Relaxed structures: Pb4Se3Te

Films of Pb4Se3Te were cut with (001) or (100) faces. Each has the bulk's composition, and bare surfaces. Indices refer to the conventional cell of the ordered crystal (P21/m). On the cubic axes of the simpler crystal in which Se and Te aren't told apart, (001) is of the type {211} and (100) is of the type {211}. The in-plane lattice was held at the bulk's, and all atoms relaxed.

Pb4Se3Te (P21/m), relaxed in HSE06 (VASP):
{"group": "P2_1/m", "cell": {"a": 10.832, "b": 4.422, "c": 10.842, "beta": 109.41}, "sites": [["Pb", "2e", 0.0613, 0.25, 0.7018], ["Pb", "2e", 0.1906, 0.75, 0.0632], ["Pb", "2e", 0.3177, 0.25, 0.4285], ["Pb", "2e", 0.4424, 0.75, 0.8192], ["Se", "2e", 0.0689, 0.25, 0.1843], ["Se", "2e", 0.3123, 0.25, 0.938], ["Se", "2e", 0.4398, 0.75, 0.307], ["Te", "2e", 0.1871, 0.75, 0.5621]]}

Pb4Se3Te (P21/m), relaxed in PBEsol (GPAW):
{"group": "P2_1/m", "cell": {"a": 10.697, "b": 4.368, "c": 10.7, "beta": 109.41}, "sites": [["Pb", "2e", 0.0617, 0.25, 0.1897], ["Pb", "2e", 0.1807, 0.75, 0.5582], ["Pb", "2e", 0.2975, 0.25, 0.9389], ["Pb", "2e", 0.4296, 0.75, 0.3194], ["Se", "2e", 0.0622, 0.25, 0.6876], ["Se", "2e", 0.1833, 0.75, 0.0683], ["Se", "2e", 0.308, 0.25, 0.4414], ["Te", "2e", 0.438, 0.75, 0.8134]]}

Pb4Se3Te (P21/m), relaxed in r2SCAN (VASP):
{"group": "P2_1/m", "cell": {"a": 10.853, "b": 4.432, "c": 10.857, "beta": 109.4}, "sites": [["Pb", "2e", 0.0614, 0.25, 0.7021], ["Pb", "2e", 0.19, 0.75, 0.0626], ["Pb", "2e", 0.3186, 0.25, 0.4289], ["Pb", "2e", 0.4424, 0.75, 0.8193], ["Se", "2e", 0.0686, 0.25, 0.1837], ["Se", "2e", 0.3123, 0.25, 0.9381], ["Se", "2e", 0.4401, 0.75, 0.3071], ["Te", "2e", 0.1873, 0.75, 0.5622]]}

The (001) surface of Pb4Se3Te (P21/m), 10.1 Å film, relaxed in HSE06 (VASP):
16
Lattice="10.8432 0 0 0 4.4215 0 0 0 21.8758" pbc="T T F"
Se 1.832 3.316 6.591
Pb 7.492 3.316 6.755
Te 5.589 1.105 7.463
Pb 0.314 1.105 7.598
Pb 3.348 3.316 8.914
Se 8.934 3.316 9.158
Se 1.751 1.105 10.096
Pb 7.273 1.105 10.257
Pb 10.809 3.316 11.619
Se 5.487 3.316 11.78
Se 9.148 1.105 12.718
Pb 3.891 1.105 12.962
Pb 6.924 3.316 14.278
Te 1.649 3.316 14.413
Pb 10.589 1.105 15.121
Se 5.406 1.105 15.285

The (001) surface of Pb4Se3Te (P21/m), 10.1 Å film, relaxed in PBEsol (GPAW):
16
Lattice="10.697 0 0 0 4.3679 0 0 0 21.8758" pbc="T T F"
Se 1.877 3.276 6.683
Pb 7.314 3.276 6.831
Te 5.4 1.092 7.576
Pb 0.313 1.092 7.663
Pb 3.324 3.276 9.05
Se 8.886 3.276 9.129
Se 1.681 1.092 10.212
Pb 7.205 1.092 10.256
Pb 10.633 3.276 11.62
Se 5.46 3.276 11.663
Se 8.952 1.092 12.746
Pb 3.817 1.092 12.826
Pb 6.828 3.276 14.213
Te 1.741 3.276 14.3
Pb 10.523 1.092 15.045
Se 5.264 1.092 15.193

The (001) surface of Pb4Se3Te (P21/m), 10.1 Å film, relaxed in r2SCAN (VASP):
16
Lattice="10.8592 0 0 0 4.4314 0 0 0 21.8758" pbc="T T F"
Se 1.837 3.324 6.596
Pb 7.522 3.324 6.751
Te 5.597 1.108 7.448
Pb 0.303 1.108 7.6
Pb 3.365 3.324 8.922
Se 8.954 3.324 9.166
Se 1.751 1.108 10.105
Pb 7.276 1.108 10.259
Pb 10.832 3.324 11.617
Se 5.497 3.324 11.771
Se 9.154 1.108 12.71
Pb 3.884 1.108 12.954
Pb 6.946 3.324 14.276
Te 1.652 3.324 14.428
Pb 10.586 1.108 15.125
Se 5.412 1.108 15.28

The (100) surface of Pb4Se3Te (P21/m), 10.1 Å film, relaxed in HSE06 (VASP):
16
Lattice="4.4215 0 0 0 10.8326 0 0 0 21.8507" pbc="T T F"
Te 1.105 0.444 6.582
Pb 1.105 3.902 7.024
Pb 3.316 9.202 7.09
Se 1.105 6.667 7.912
Se 3.316 3.363 8.771
Pb 1.105 0.75 9.59
Pb 3.316 6.13 9.715
Se 3.316 9.685 9.891
Se 1.105 4.782 11.96
Pb 1.105 8.337 12.136
Pb 3.316 2.885 12.261
Se 1.105 0.272 13.08
Se 3.316 7.8 13.939
Pb 1.105 5.266 14.761
Pb 3.316 10.566 14.826
Te 3.316 3.191 15.269

The (100) surface of Pb4Se3Te (P21/m), 10.1 Å film, relaxed in PBEsol (GPAW):
16
Lattice="4.3679 0 0 0 10.6996 0 0 0 21.8507" pbc="T T F"
Te 1.092 0.518 6.71
Pb 1.092 3.916 7.088
Pb 3.276 9.116 7.256
Se 1.092 6.687 8.032
Se 3.276 3.362 8.836
Pb 1.092 0.89 9.688
Pb 3.276 6.094 9.856
Se 3.276 9.667 10.03
Se 1.092 4.623 11.82
Pb 1.092 8.196 11.995
Pb 3.276 2.701 12.163
Se 1.092 0.229 13.014
Se 3.276 7.603 13.819
Pb 1.092 5.173 14.595
Pb 3.276 10.374 14.762
Te 3.276 3.072 15.141

The (100) surface of Pb4Se3Te (P21/m), 10.1 Å film, relaxed in r2SCAN (VASP):
16
Lattice="4.4314 0 0 0 10.8533 0 0 0 21.8507" pbc="T T F"
Te 1.108 0.479 6.592
Pb 1.108 3.97 7.019
Pb 3.324 9.247 7.117
Se 1.108 6.721 7.962
Se 3.324 3.405 8.763
Pb 1.108 0.817 9.603
Pb 3.324 6.15 9.768
Se 3.324 9.765 9.918
Se 1.108 4.73 11.933
Pb 1.108 8.345 12.083
Pb 3.324 2.824 12.247
Se 1.108 0.237 13.087
Se 3.324 7.774 13.889
Pb 1.108 5.247 14.734
Pb 3.324 10.525 14.832
Te 3.324 3.162 15.258
